Computed properties of Ta3MoCo2Cu2 (P4mm)

Ta3MoCo2Cu2 was modelled from Ti3MoCo2Cu2 (P4mm; itself made from TiCu by substitution) by replacing Ti by Ta.

Method
Our DFT code relaxed the cell in r2SCAN, with our DFT code's soft PAW datasets, plane waves to 500 eV, Gaussian smearing of 0.1 eV. That geometry also served for PBEsol+SOC (VASP). A copy was also relaxed with the hybrid HSE06 (our DFT code) and PBEsol (our DFT code).

Computing times, on virtual CPUs of a shared AMD EPYC server
Method | k-points | One run
r2SCAN (our DFT code) | 9×9×7 | 3.6 min on 2 CPUs
PBEsol (our DFT code) | 9×9×7 | 2 min on 1 CPU
PBEsol+SOC (VASP) | 9×9×7 | not given
OFR2 (VASP) | 9×9×7 | not given
r2SCAN (our DFT code, second run) | 9×9×7 | 1.9 min on 1 CPU
HSE06 (our DFT code) | 7×7×6 | 96 s on 12 CPUs
One run is the wall time to compute the 8-atom cell from scratch, at fixed geometry with those k-points, plus any analysis of its bands, orbitals and charges, which differs between methods.

r2SCAN tends to overstate a metal's moments. HSE06 tends to make a metal's bands too wide and its moments too large, so a GGA is often nearer to measurement. The density of states is a broadened average over interpolated bands, and can be 20% or more from the value at the Fermi level itself. The spins were started parallel, and another order may lie lower.

Structure
The crystal is tetragonal (P4mm). Its primitive cell in extended XYZ format, in Å:
8
Lattice="4.4864 0 0 0 4.4864 0 0 0 5.6956" pbc="T T T"
Ta 0 2.243 3.701
Ta 2.243 2.243 1.92
Ta 2.243 0 3.701
Co 0 2.243 0.626
Co 2.243 0 0.626
Cu 2.243 2.243 5.036
Cu 0 0 5.116
Mo 0 0 2.055

Properties
Property | r2SCAN | HSE06 | PBEsol | PBEsol+SOC
Formation energy (eV/atom) | 0.080 | 0.083 | 0.054 | n/a
Spin moment per atom (μB) | 0.27 | 0.26 | 0.09 | 0.20
Volume per atom (Å³) | 14.33 | 14.59 | 13.98 | n/a
Density of states at E_F (states/eV per atom) | 0.53 | 0.42 | 0.92 | 0.92
Highest phonon at Γ (cm⁻¹) | n/a | 236 | 228 | n/a

It has no band gap in r2SCAN. It has none in HSE06 either.

Stability
At 0 K, r2SCAN finds almost no stiffness against one strain. In r2SCAN it is unstable against its elements.